Co2NiIn (P4/mmm)

Co2NiIn was derived from Co2NiGa (P4/mmm) by replacing Ga by In.

r2SCAN: meta-GGA DFT, gave the structure
HSE06: hybrid DFT, relaxed for itself
PBEsol: plane-wave DFT, relaxed for itself

Computing times, on virtual CPUs of a shared AMD EPYC server
Method | k-points | One run
r2SCAN | 11×11×10 | 58 s on 1 CPU
PBEsol | 11×11×10 | 40 s on 1 CPU
r2SCAN (second run) | 11×11×10 | 47 s on 1 CPU
HSEsol | 9×9×8 | 69 s on 6 CPUs
HSE06 | 9×9×8 | 42 s on 8 CPUs
PBEsol+DMFT (w2dynamics) | 18×18×16 | not given
One run is the wall time to compute the 4-atom cell from scratch, at fixed geometry with those k-points, plus any analysis of its bands, orbitals and charges, which differs between methods. DMFT's k-points and times are for primitive cells, which can have fewer atoms, and one run covers its bands and all the iterations of its loop.

r2SCAN tends to overstate a metal's moments. HSE06 tends to make a metal's bands too wide and its moments too large, so a GGA is often nearer to measurement. The density of states is a broadened average over interpolated bands, and can be 20% or more from the value at the Fermi level itself. Bulk Co2NiIn was computed with parallel spins. At its relaxed geometry under PBEsol, one antiparallel start ends about 30 meV per magnetic atom higher, and no other order was tried. That test may not hold for r2SCAN, which finds much larger moments.

{"space_group": "P4/mmm (No. 123)", "abc_angstrom": [3.589, 3.589, 4.06], "angles": [90, 90, 90], "sites": [["Co", "2e", 0, 0.5, 0.5], ["Ni", "1c", 0.5, 0.5, 0], ["In", "1a", 0, 0, 0]]}

Formation energy (eV/atom): r2SCAN gives 0.129, HSE06 gives −0.094, PBEsol gives 0.146
Spin moment per atom (μB): r2SCAN gives 0.86, HSE06 gives 1.07, PBEsol gives 0.74
Volume per atom (Å³): r2SCAN gives 13.08, HSE06 gives 13.79, PBEsol gives 12.58
Bulk modulus (GPa): PBEsol gives 179
Density of states at E_F (states/eV per atom): r2SCAN gives 0.73, HSE06 gives 0.33, PBEsol gives 1.39
Shear modulus (GPa): PBEsol gives 61

It has no band gap in r2SCAN, and the states at the Fermi level are mainly Co d and Ni d. It has none in HSEsol or HSE06 either. Dynamical mean-field theory (PBEsol+DMFT in w2dynamics; U = 7.3 eV and J = 0.88 eV on Co d; U = 8.5 eV and J = 0.93 eV on Ni d) describes the paramagnet at 600 K. Such results depend on U and J. The paramagnet is a metal whose quasiparticles are damped, so its mass enhancement is rough. It has a mass enhancement of 4.2 and unscreened d moments of up to 1.3 μB.

At 0 K, r2SCAN finds no imaginary vibration at the zone centre, though HSE06 finds it unstable against strain. In r2SCAN it is unstable against its elements.